Relaxed structures: WSSe

In WSSe, every W atom was replaced by Nb, Mo or Sn. Each began in the structure of WSSe, and the atoms and the lattice relaxed within its symmetry.

SnSSe (P-3m1), held on the lattice of WSSe, relaxed in PBE+D3(BJ) (VASP):
{"group": "P-3m1", "cell": {"a": 3.216, "c": 12.469}, "sites": [["S", "2d", "1/3", "2/3", 0.5952], ["Se", "2d", "1/3", "2/3", 0.9214], ["Sn", "2d", "1/3", "2/3", 0.2685]]}
